Relaxed structures: YSc4GaN6

In YSc4GaN6, one N atom in 12 (site 2 of 4) was replaced by C, O or Si. All runs used one cell of 24 atoms, in which the atoms and the lattice relaxed.

YSc4GaN6 (P2/m), relaxed in PBEsol (Quantum ESPRESSO):
{"group": "P2/m", "cell": {"a": 5.517, "b": 3.184, "c": 7.833, "beta": 91.05}, "sites": [["Ga", "1e", 0.5, 0.5, 0], ["N", "1c", 0, 0, 0.5], ["N", "1h", 0.5, 0.5, 0.5], ["N", "2m", 0.3511, 0, 0.8351], ["N", "2n", 0.1625, 0.5, 0.1816], ["Sc", "2m", 0.3323, 0, 0.3353], ["Sc", "2n", 0.1708, 0.5, 0.6638], ["Y", "1a", 0, 0, 0]]}

C substituting for N (site 2 of 4) in YSc4GaN6 (P2/m), 1 in 12, relaxed in PBEsol (Quantum ESPRESSO):
24
Lattice="0 -6.3798 0 5.5354 -3.1899 0.0782 0.1104 3.1899 7.891" pbc="T T T"
Y 5.449 -6.398 0.115
Y 5.449 -3.172 0.115
N 1.982 -6.363 1.322
N 1.982 -3.207 1.322
N 4.74 -7.975 1.599
N 4.733 -4.785 1.574
Sc 1.004 -1.595 2.641
Sc 3.757 -6.374 2.704
Sc 1.018 -4.785 2.66
Sc 3.757 -3.195 2.704
N 2.86 -4.785 3.995
N 0.085 -3.177 3.965
N 2.846 -1.595 3.987
N 0.085 -0.013 3.965
Sc 1.926 -3.168 5.239
Sc 1.926 -0.022 5.239
Sc 4.673 -4.785 5.3
Sc 4.678 -1.595 5.298
N 1.027 -1.595 6.516
C 1.016 1.595 6.513
N 3.69 -3.182 6.617
N 3.69 -0.008 6.617
Ga 2.728 -1.595 7.83
Ga 2.652 1.595 7.795

O substituting for N (site 2 of 4) in YSc4GaN6 (P2/m), 1 in 12, relaxed in PBEsol (Quantum ESPRESSO):
24
Lattice="0 -6.3376 0 5.5197 -3.1688 0.0824 0.1165 3.1688 7.8455" pbc="T T T"
Ga 2.872 -4.753 0.106
Ga 2.985 -7.922 0.226
N 1.971 -6.356 1.315
N 1.971 -3.151 1.315
N 4.643 -7.922 1.445
N 4.623 -4.753 1.455
Sc 3.727 -6.325 2.701
Sc 0.981 -4.753 2.662
Sc 3.727 -3.181 2.701
Sc 0.969 -1.584 2.652
N 5.557 -6.348 3.997
N 2.79 -4.753 3.963
N 5.557 -3.158 3.997
N 2.799 -1.584 3.972
Sc 1.886 -3.151 5.212
Sc 4.59 -1.584 5.244
Sc 1.886 -0.017 5.212
Sc 4.619 -4.753 5.291
O 0.89 1.584 6.343
N 0.942 -1.584 6.386
N 3.65 -3.172 6.641
N 3.65 0.003 6.641
Y 0.174 -3.171 7.829
Y 0.174 0.002 7.829

Si substituting for N (site 2 of 4) in YSc4GaN6 (P2/m), 1 in 12, relaxed in PBEsol (Quantum ESPRESSO):
24
Lattice="0 -6.5509 0 5.443 -3.2754 -0.1929 -0.277 3.2754 8.3802" pbc="T T T"
Y 5.347 -6.617 -0.098
Y 5.347 -3.21 -0.098
Ga 2.429 -1.638 0.757
N 4.298 -4.913 1.205
N 4.316 -8.189 1.356
N 1.586 -6.618 1.709
N 1.586 -3.209 1.709
Sc 3.46 -6.492 2.688
Sc 3.46 -3.334 2.688
Sc 0.787 -4.913 2.819
Sc 0.663 -1.638 2.852
N 5.284 -6.534 4.005
N 2.61 -4.913 4.032
N 5.284 -3.292 4.005
N 2.606 -1.638 4.044
Sc 4.426 -1.638 5.218
Sc 1.739 -3.166 5.251
Sc 1.739 -0.109 5.251
Sc 4.361 -4.913 5.409
N 3.514 -3.172 6.582
N 3.514 -0.104 6.582
N 0.825 -1.638 6.899
Si 1.296 1.638 7.017
Ga 2.678 -1.638 7.597
